Relaxed structures: InGaSe2

Sheets with different numbers of (0001) layers were taken from layered InGaSe2, stacked as in the bulk. Indices refer to the conventional cell of the ordered crystal (R3m). Each sheet stands free in vacuum, and its atoms and in-plane lattice relaxed.

A sheet of InGaSe2 (R3m), 4 layers, relaxed in PBE+D3(BJ) (GPAW):
16
Lattice="3.8939 0 0 -1.947 3.3722 0 0 0 42.4349" pbc="T T F"
Se 0 0 6.473
Ga 1.947 1.124 7.615
In 1.947 1.124 10.232
Se 0 0 11.59
Se 1.947 1.124 14.605
Ga 0 2.248 15.741
In 0 2.248 18.356
Se 1.947 1.124 19.713
Se 0 2.248 22.715
Ga 0 0 23.851
In 0 0 26.466
Se 0 2.248 27.823
Se 0 0 30.831
Ga 1.947 1.124 31.969
In 1.947 1.124 34.586
Se 0 0 35.947
